Relaxed structures: Mg3ZnO4

In Mg3ZnO4, every Zn atom was replaced by Cu, Cd, Sn or Hg. Each began in the structure of Mg3ZnO4, and the atoms and the lattice relaxed within its symmetry.

Mg3ZnO4 (Cm), relaxed in PBEsol (VASP):
{"group": "Cm", "cell": {"a": 10.394, "b": 3.486, "c": 10.396, "beta": 109.12}, "sites": [["Mg", "2a", 0.0226, 0, 0.6451], ["Mg", "2a", 0.2277, 0, 0.1032], ["Mg", "2a", 0.2309, 0.5, 0.605], ["Mg", "2a", 0.2704, 0, 0.3976], ["Mg", "2a", 0.4776, 0.5, 0.3533], ["Mg", "2a", 0.4804, 0, 0.8551], ["O", "2a", 0.1032, 0, 0.2307], ["O", "2a", 0.1049, 0.5, 0.7273], ["O", "2a", 0.1459, 0.5, 0.0213], ["O", "2a", 0.146, 0, 0.5207], ["O", "2a", 0.3538, 0, 0.9783], ["O", "2a", 0.3544, 0.5, 0.4799], ["O", "2a", 0.3916, 0, 0.2728], ["O", "2a", 0.4003, 0.5, 0.7691], ["Zn", "2a", 0.0193, 0.5, 0.147], ["Zn", "2a", 0.2709, 0.5, 0.8937]]}

Mg3ZnO4 (Cm), relaxed in LDA (SIESTA):
{"group": "Cm", "cell": {"a": 10.309, "b": 3.472, "c": 10.305, "beta": 108.85}, "sites": [["Mg", "2a", 0.0228, 0, 0.6457], ["Mg", "2a", 0.2275, 0, 0.1027], ["Mg", "2a", 0.2308, 0.5, 0.6054], ["Mg", "2a", 0.2703, 0, 0.3969], ["Mg", "2a", 0.4778, 0.5, 0.3526], ["Mg", "2a", 0.4802, 0, 0.8556], ["O", "2a", 0.1026, 0, 0.2293], ["O", "2a", 0.1054, 0.5, 0.7287], ["O", "2a", 0.1459, 0.5, 0.0214], ["O", "2a", 0.146, 0, 0.5207], ["O", "2a", 0.3536, 0, 0.9784], ["O", "2a", 0.3545, 0.5, 0.4797], ["O", "2a", 0.3923, 0, 0.2719], ["O", "2a", 0.3997, 0.5, 0.7701], ["Zn", "2a", 0.019, 0.5, 0.1464], ["Zn", "2a", 0.2715, 0.5, 0.8946]]}

Mg3CuO4 (Cm), relaxed in LDA (SIESTA):
{"group": "Cm", "cell": {"a": 10.182, "b": 3.498, "c": 10.16, "beta": 107.72}, "sites": [["Cu", "2a", 0.0228, 0.5, 0.1455], ["Cu", "2a", 0.2697, 0.5, 0.8967], ["Mg", "2a", 0.0207, 0, 0.6461], ["Mg", "2a", 0.2275, 0.5, 0.606], ["Mg", "2a", 0.2305, 0, 0.1033], ["Mg", "2a", 0.2731, 0, 0.3979], ["Mg", "2a", 0.4763, 0, 0.8557], ["Mg", "2a", 0.4811, 0.5, 0.3503], ["O", "2a", 0.0976, 0.5, 0.7268], ["O", "2a", 0.1075, 0, 0.2274], ["O", "2a", 0.1466, 0, 0.5212], ["O", "2a", 0.1471, 0.5, 0.0204], ["O", "2a", 0.353, 0, 0.9798], ["O", "2a", 0.3547, 0.5, 0.4789], ["O", "2a", 0.3937, 0.5, 0.7736], ["O", "2a", 0.3981, 0, 0.2703]]}

Mg3CdO4 (Cm), relaxed in PBEsol (VASP):
{"group": "Cm", "cell": {"a": 10.728, "b": 3.58, "c": 10.771, "beta": 108.69}, "sites": [["Cd", "2a", 0.0225, 0.5, 0.1537], ["Cd", "2a", 0.262, 0.5, 0.8813], ["Mg", "2a", 0.0172, 0, 0.6381], ["Mg", "2a", 0.2282, 0.5, 0.5996], ["Mg", "2a", 0.2312, 0, 0.1091], ["Mg", "2a", 0.2768, 0, 0.4054], ["Mg", "2a", 0.478, 0, 0.8496], ["Mg", "2a", 0.481, 0.5, 0.3604], ["O", "2a", 0.0882, 0.5, 0.7081], ["O", "2a", 0.1196, 0, 0.2496], ["O", "2a", 0.1448, 0.5, 0.0198], ["O", "2a", 0.1478, 0, 0.5226], ["O", "2a", 0.3547, 0.5, 0.4807], ["O", "2a", 0.3552, 0, 0.9789], ["O", "2a", 0.3912, 0, 0.2822], ["O", "2a", 0.4015, 0.5, 0.7608]]}

Mg3CdO4 (Cm), relaxed in LDA (SIESTA):
{"group": "Cm", "cell": {"a": 10.636, "b": 3.567, "c": 10.675, "beta": 108.45}, "sites": [["Cd", "2a", 0.0224, 0.5, 0.1534], ["Cd", "2a", 0.2629, 0.5, 0.8824], ["Mg", "2a", 0.0178, 0, 0.6385], ["Mg", "2a", 0.2285, 0.5, 0.6004], ["Mg", "2a", 0.2308, 0, 0.1084], ["Mg", "2a", 0.2762, 0, 0.4052], ["Mg", "2a", 0.4781, 0, 0.8503], ["Mg", "2a", 0.4807, 0.5, 0.3595], ["O", "2a", 0.0894, 0.5, 0.7096], ["O", "2a", 0.1184, 0, 0.248], ["O", "2a", 0.1448, 0.5, 0.0199], ["O", "2a", 0.1477, 0, 0.5224], ["O", "2a", 0.3546, 0.5, 0.4806], ["O", "2a", 0.355, 0, 0.9788], ["O", "2a", 0.3911, 0, 0.2814], ["O", "2a", 0.4015, 0.5, 0.7614]]}

Mg3SnO4 (Cm), relaxed in PBEsol (VASP):
{"group": "Cm", "cell": {"a": 10.817, "b": 3.501, "c": 11.378, "beta": 97.34}, "sites": [["Mg", "2a", 0.192, 0.5, 0.5929], ["Mg", "2a", 0.2802, 0, 0.4085], ["Mg", "2a", 0.3362, 0, 0.1338], ["Mg", "2a", 0.412, 0, 0.7931], ["Mg", "2a", 0.4797, 0.5, 0.6132], ["Mg", "2a", 0.494, 0.5, 0.3706], ["O", "2a", 0.0333, 0.5, 0.6793], ["O", "2a", 0.1301, 0, 0.5128], ["O", "2a", 0.1449, 0, 0.2656], ["O", "2a", 0.2632, 0.5, 0.1081], ["O", "2a", 0.3278, 0.5, 0.7397], ["O", "2a", 0.3313, 0, 0.9402], ["O", "2a", 0.3428, 0.5, 0.4794], ["O", "2a", 0.4281, 0, 0.3025], ["Sn", "2a", 0.0888, 0.5, 0.1611], ["Sn", "2a", 0.2154, 0.5, 0.899]]}

Mg3SnO4 (Cm), relaxed in LDA (SIESTA):
{"group": "Cm", "cell": {"a": 10.674, "b": 3.536, "c": 11.23, "beta": 97.53}, "sites": [["Mg", "2a", 0.1955, 0.5, 0.5922], ["Mg", "2a", 0.2817, 0, 0.4086], ["Mg", "2a", 0.3238, 0, 0.139], ["Mg", "2a", 0.4156, 0, 0.7968], ["Mg", "2a", 0.4817, 0.5, 0.616], ["Mg", "2a", 0.496, 0.5, 0.3705], ["O", "2a", 0.0373, 0.5, 0.6797], ["O", "2a", 0.1334, 0, 0.5133], ["O", "2a", 0.1465, 0, 0.2607], ["O", "2a", 0.2601, 0.5, 0.1059], ["O", "2a", 0.3277, 0, 0.9415], ["O", "2a", 0.3337, 0.5, 0.7401], ["O", "2a", 0.3445, 0.5, 0.4781], ["O", "2a", 0.4305, 0, 0.303], ["Sn", "2a", 0.0799, 0.5, 0.1568], ["Sn", "2a", 0.2123, 0.5, 0.8979]]}

Mg3HgO4 (Cm), relaxed in LDA (SIESTA):
{"group": "Cm", "cell": {"a": 12.062, "b": 3.307, "c": 11.608, "beta": 117.32}, "sites": [["Hg", "2a", 0.1599, 0, 0.8947], ["Hg", "2a", 0.1733, 0.5, 0.1628], ["Mg", "2a", 0.1459, 0.5, 0.6534], ["Mg", "2a", 0.1537, 0, 0.4152], ["Mg", "2a", 0.3887, 0.5, 0.6128], ["Mg", "2a", 0.392, 0, 0.8626], ["Mg", "2a", 0.4149, 0, 0.3821], ["Mg", "2a", 0.4157, 0.5, 0.1271], ["O", "2a", 0.0723, 0.5, 0.9517], ["O", "2a", 0.0738, 0, 0.6824], ["O", "2a", 0.0944, 0, 0.2302], ["O", "2a", 0.1016, 0.5, 0.4703], ["O", "2a", 0.3322, 0.5, 0.7528], ["O", "2a", 0.3411, 0, 0.5056], ["O", "2a", 0.3626, 0, 0.0194], ["O", "2a", 0.3778, 0.5, 0.2769]]}

Mg3SnO4 (Cm), held on the lattice of Mg3ZnO4, relaxed in PBEsol (VASP):
{"group": "Cm", "cell": {"a": 10.394, "b": 3.486, "c": 10.396, "beta": 109.12}, "sites": [["Mg", "2a", 0.0046, 0, 0.3683], ["Mg", "2a", 0.0253, 0, 0.638], ["Mg", "2a", 0.2353, 0.5, 0.5838], ["Mg", "2a", 0.2964, 0, 0.1308], ["Mg", "2a", 0.3007, 0, 0.4069], ["Mg", "2a", 0.3615, 0, 0.8112], ["O", "2a", 0.1084, 0.5, 0.6894], ["O", "2a", 0.1336, 0, 0.2505], ["O", "2a", 0.1704, 0, 0.5214], ["O", "2a", 0.2386, 0.5, 0.118], ["O", "2a", 0.2464, 0, 0.9198], ["O", "2a", 0.3686, 0.5, 0.4748], ["O", "2a", 0.3947, 0.5, 0.7471], ["O", "2a", 0.4394, 0, 0.3065], ["Sn", "2a", 0.0487, 0.5, 0.1411], ["Sn", "2a", 0.1274, 0.5, 0.8925]]}

Mg3SnO4 (Cm), held on the lattice of Mg3ZnO4, relaxed in LDA (SIESTA):
{"group": "Cm", "cell": {"a": 10.309, "b": 3.471, "c": 10.305, "beta": 108.85}, "sites": [["Mg", "2a", 0.006, 0, 0.3676], ["Mg", "2a", 0.0283, 0, 0.6378], ["Mg", "2a", 0.2382, 0.5, 0.583], ["Mg", "2a", 0.2915, 0, 0.1341], ["Mg", "2a", 0.3012, 0, 0.4068], ["Mg", "2a", 0.3563, 0, 0.8072], ["O", "2a", 0.1129, 0.5, 0.6902], ["O", "2a", 0.134, 0, 0.2497], ["O", "2a", 0.172, 0, 0.5222], ["O", "2a", 0.238, 0.5, 0.1182], ["O", "2a", 0.2461, 0, 0.9225], ["O", "2a", 0.3704, 0.5, 0.4748], ["O", "2a", 0.3979, 0.5, 0.7471], ["O", "2a", 0.4397, 0, 0.307], ["Sn", "2a", 0.043, 0.5, 0.1383], ["Sn", "2a", 0.1245, 0.5, 0.8934]]}
